Relaxed structures: Ga2NAs

Shear strain was applied to Ga2NAs between [11-20] and [0001]. The strain is the decrease of the right angle between them, in hundredths of a radian. Indices refer to the conventional cell of the ordered crystal (R3m). Only the atoms relaxed in the strained cells.

Ga2NAs (R3m), +0.75% shear strain between [11-20] and [0001], relaxed in PBE:
4
Lattice="-3.633 -0.0136 0 -1.8165 -0.0068 3.1463 1.8394 6.0899 1.0488" pbc="T T T"
N -1.798 3.811 1.049
Ga -1.796 5.778 1.049
As -3.637 0.786 2.098
Ga 0.017 3.285 2.098

Ga2NAs (R3m), +1.5% shear strain between [11-20] and [0001], relaxed in PBE:
4
Lattice="-3.633 -0.0272 0 -1.8165 -0.0136 3.1463 1.8622 6.0967 1.0488" pbc="T T T"
N -1.779 3.804 1.049
Ga -1.776 5.771 1.049
As -3.641 0.773 2.098
Ga 0.033 3.285 2.098

Ga2NAs (R3m), +2.25% shear strain between [11-20] and [0001], relaxed in PBE:
4
Lattice="-3.633 -0.0408 0 -1.8165 -0.0204 3.1463 1.885 6.1035 1.0488" pbc="T T T"
N -1.761 3.798 1.048
Ga -1.756 5.764 1.049
As -3.644 0.759 2.098
Ga 0.05 3.285 2.098
